Relaxed structures: NbMoS4

In NbMoS4, one S atom in 16 (next to 3 Nb) was replaced by N, Cl or As. All runs used one cell of 24 atoms, in which the atoms and the lattice relaxed.

N substituting for S (next to 3 Nb) in NbMoS4 (P-6m2), 1 in 16, relaxed in PBE+D3(BJ) (VASP):
{"group": "P3m1", "cell": {"a": 6.417, "c": 11.987}, "sites": [["Mo", "1a", 0, 0, 0.5023], ["Mo", "3d", 0.0001, 0.5001, 0.5018], ["N", "1a", 0, 0, 0.0809], ["Nb", "1c", "2/3", "1/3", 0.0013], ["Nb", "3d", 0.1616, 0.3233, 0.0055], ["S", "1a", 0, 0, 0.8584], ["S", "1c", "2/3", "1/3", 0.3732], ["S", "1c", "2/3", "1/3", 0.6305], ["S", "3d", 0.0021, 0.5011, 0.8705], ["S", "3d", 0.1663, 0.3327, 0.373], ["S", "3d", 0.167, 0.334, 0.6305], ["S", "3d", 0.5009, 0.0018, 0.1366]]}

Cl substituting for S (next to 3 Nb) in NbMoS4 (P-6m2), 1 in 16, relaxed in PBE+D3(BJ) (VASP):
{"group": "P3m1", "cell": {"a": 6.443, "c": 12.041}, "sites": [["Cl", "1a", 0, 0, 0.1337], ["Mo", "1a", 0, 0, 0.5009], ["Mo", "3d", 0.5, 0.0001, 0.5011], ["Nb", "1c", "2/3", "1/3", 0.9975], ["Nb", "3d", 0.1733, 0.3465, 0.9979], ["S", "1a", 0, 0, 0.8726], ["S", "1c", "2/3", "1/3", 0.3731], ["S", "1c", "2/3", "1/3", 0.6289], ["S", "3d", 0.0004, 0.5002, 0.8648], ["S", "3d", 0.1665, 0.3329, 0.6289], ["S", "3d", 0.167, 0.3339, 0.3732], ["S", "3d", 0.5009, 0.0018, 0.1316]]}

As substituting for S (next to 3 Nb) in NbMoS4 (P-6m2), 1 in 16, relaxed in PBE+D3(BJ) (VASP):
{"group": "P3m1", "cell": {"a": 6.431, "c": 12.055}, "sites": [["As", "1a", 0, 0, 0.1547], ["Mo", "1a", 0, 0, 0.501], ["Mo", "3d", 0.5001, 0.0002, 0.5003], ["Nb", "1c", "2/3", "1/3", 0.9992], ["Nb", "3d", 0.164, 0.328, 0.9964], ["S", "1a", 0, 0, 0.8636], ["S", "1c", "2/3", "1/3", 0.3722], ["S", "1c", "2/3", "1/3", 0.6282], ["S", "3d", 0.002, 0.501, 0.8659], ["S", "3d", 0.1661, 0.3323, 0.3727], ["S", "3d", 0.1669, 0.3338, 0.6284], ["S", "3d", 0.5001, 0.0001, 0.13]]}
